Relaxed structures: RbAgO

Biaxial strain was applied to RbAgO in the (100) plane. Positive strain is tensile. The atoms and the rest of the lattice relaxed, so that the only stress is the imposed one.

RbAgO (I4/mmm), relaxed in WC (SIESTA):
{"group": "I4/mmm", "cell": {"a": 9.997, "c": 5.745}, "sites": [["Ag", "8h", 0.1459, 0.1459, 0], ["O", "8i", 0, 0.2906, 0], ["Rb", "8j", 0, 0.3139, 0.5]]}

RbAgO (I4/mmm), -0.5% biaxial strain in the (100) plane, relaxed in r2SCAN (VASP):
{"group": "Immm", "cell": {"a": 5.772, "b": 9.998, "c": 10.088}, "sites": [["Ag", "8l", 0, 0.1452, 0.355], ["O", "4h", 0, 0.289, 0.5], ["O", "4i", 0, 0, 0.2114], ["Rb", "4g", 0, 0.1857, 0], ["Rb", "4j", 0, 0.5, 0.3143]]}

RbAgO (I4/mmm), -0.5% biaxial strain in the (100) plane, relaxed in PBEsol (GPAW):
{"group": "Immm", "cell": {"a": 5.75, "b": 9.903, "c": 9.99}, "sites": [["Ag", "8l", 0, 0.1451, 0.3551], ["O", "4h", 0, 0.2895, 0.5], ["O", "4i", 0, 0, 0.2109], ["Rb", "4g", 0, 0.1872, 0], ["Rb", "4j", 0, 0.5, 0.3129]]}

RbAgO (I4/mmm), -0.5% biaxial strain in the (100) plane, relaxed in WC (SIESTA):
{"group": "Immm", "cell": {"a": 5.716, "b": 9.947, "c": 10.031}, "sites": [["Ag", "8l", 0, 0.1461, 0.354], ["O", "4h", 0, 0.2909, 0.5], ["O", "4i", 0, 0, 0.2094], ["Rb", "4g", 0, 0.1862, 0], ["Rb", "4j", 0, 0.5, 0.314]]}

RbAgO (I4/mmm), -1% biaxial strain in the (100) plane, relaxed in r2SCAN (VASP):
{"group": "Immm", "cell": {"a": 5.743, "b": 9.948, "c": 10.129}, "sites": [["Ag", "8l", 0, 0.1454, 0.3551], ["O", "4h", 0, 0.2892, 0.5], ["O", "4i", 0, 0, 0.2116], ["Rb", "4g", 0, 0.1857, 0], ["Rb", "4j", 0, 0.5, 0.3143]]}

RbAgO (I4/mmm), -1% biaxial strain in the (100) plane, relaxed in PBEsol (GPAW):
{"group": "Immm", "cell": {"a": 5.721, "b": 9.853, "c": 10.03}, "sites": [["Ag", "8l", 0, 0.1454, 0.3552], ["O", "4h", 0, 0.2898, 0.5], ["O", "4i", 0, 0, 0.2111], ["Rb", "4g", 0, 0.1872, 0], ["Rb", "4j", 0, 0.5, 0.3128]]}

RbAgO (I4/mmm), -1% biaxial strain in the (100) plane, relaxed in WC (SIESTA):
{"group": "Immm", "cell": {"a": 5.687, "b": 9.897, "c": 10.065}, "sites": [["Ag", "8l", 0, 0.1464, 0.354], ["O", "4h", 0, 0.2912, 0.5], ["O", "4i", 0, 0, 0.2095], ["Rb", "4g", 0, 0.1864, 0], ["Rb", "4j", 0, 0.5, 0.3141]]}

RbAgO (I4/mmm), -1.5% biaxial strain in the (100) plane, relaxed in r2SCAN (VASP):
{"group": "Immm", "cell": {"a": 5.714, "b": 9.898, "c": 10.172}, "sites": [["Ag", "8l", 0, 0.1456, 0.3551], ["O", "4h", 0, 0.2894, 0.5], ["O", "4i", 0, 0, 0.2118], ["Rb", "4g", 0, 0.1857, 0], ["Rb", "4j", 0, 0.5, 0.3143]]}

RbAgO (I4/mmm), -1.5% biaxial strain in the (100) plane, relaxed in PBEsol (GPAW):
{"group": "Immm", "cell": {"a": 5.692, "b": 9.804, "c": 10.07}, "sites": [["Ag", "8l", 0, 0.1456, 0.3552], ["O", "4h", 0, 0.29, 0.5], ["O", "4i", 0, 0, 0.2113], ["Rb", "4g", 0, 0.1872, 0], ["Rb", "4j", 0, 0.5, 0.3128]]}

RbAgO (I4/mmm), -1.5% biaxial strain in the (100) plane, relaxed in WC (SIESTA):
{"group": "Immm", "cell": {"a": 5.659, "b": 9.847, "c": 10.105}, "sites": [["Ag", "8l", 0, 0.1466, 0.3541], ["O", "4h", 0, 0.2915, 0.5], ["O", "4i", 0, 0, 0.2098], ["Rb", "4g", 0, 0.1862, 0], ["Rb", "4j", 0, 0.5, 0.3139]]}

RbAgO (I4/mmm), -1.5% biaxial strain in the (100) plane, other dimensions held, relaxed in r2SCAN (VASP):
{"group": "Immm", "cell": {"a": 5.714, "b": 9.898, "c": 10.048}, "sites": [["Ag", "8l", 0, 0.146, 0.3543], ["O", "4h", 0, 0.2904, 0.5], ["O", "4i", 0, 0, 0.2101], ["Rb", "4g", 0, 0.187, 0], ["Rb", "4j", 0, 0.5, 0.313]]}

RbAgO (I4/mmm), -1.5% biaxial strain in the (100) plane, other dimensions held, relaxed in PBEsol (GPAW):
{"group": "Immm", "cell": {"a": 5.692, "b": 9.804, "c": 9.953}, "sites": [["Ag", "8l", 0, 0.146, 0.3545], ["O", "4h", 0, 0.2911, 0.5], ["O", "4i", 0, 0, 0.2097], ["Rb", "4g", 0, 0.1884, 0], ["Rb", "4j", 0, 0.5, 0.3116]]}

RbAgO (I4/mmm), -1.5% biaxial strain in the (100) plane, other dimensions held, relaxed in WC (SIESTA):
{"group": "Immm", "cell": {"a": 5.659, "b": 9.847, "c": 9.997}, "sites": [["Ag", "8l", 0, 0.147, 0.3534], ["O", "4h", 0, 0.2923, 0.5], ["O", "4i", 0, 0, 0.2082], ["Rb", "4g", 0, 0.1873, 0], ["Rb", "4j", 0, 0.5, 0.3128]]}
